Relaxed structures: Ti5AlI2

Sheets with different numbers of (001) layers were taken from layered Ti5AlI2, stacked as in the bulk. Indices refer to the conventional cell of the ordered crystal (I4/mmm). Each sheet stands free in vacuum, and its atoms and in-plane lattice relaxed.

A sheet of Ti5AlI2 (I4/mmm), 1 layer, relaxed in PBE+D3(BJ) (VASP):
8
Lattice="3.9065 0 0 0 3.9065 0 0 0 21.2386" pbc="T T F"
I 0 0 6.467
Ti 1.953 0 8.595
Ti 0 1.953 8.595
Ti 0 0 10.619
Al 1.953 1.953 10.619
Ti 1.953 0 12.644
Ti 0 1.953 12.644
I 0 0 14.771

A sheet of Ti5AlI2 (I4/mmm), 2 layers, relaxed in PBE+D3(BJ) (VASP):
16
Lattice="3.9087 0 0 0 3.9087 0 0 0 32.2399" pbc="T T F"
I 0 0 6.443
Ti 1.954 0 8.569
Ti 0 1.954 8.569
Ti 0 0 10.592
Al 1.954 1.954 10.592
Ti 1.954 0 12.614
Ti 0 1.954 12.614
I 0 0 14.721
I 1.954 1.954 17.519
Ti 1.954 0 19.626
Ti 0 1.954 19.626
Al 0 0 21.648
Ti 1.954 1.954 21.648
Ti 1.954 0 23.671
Ti 0 1.954 23.671
I 1.954 1.954 25.797
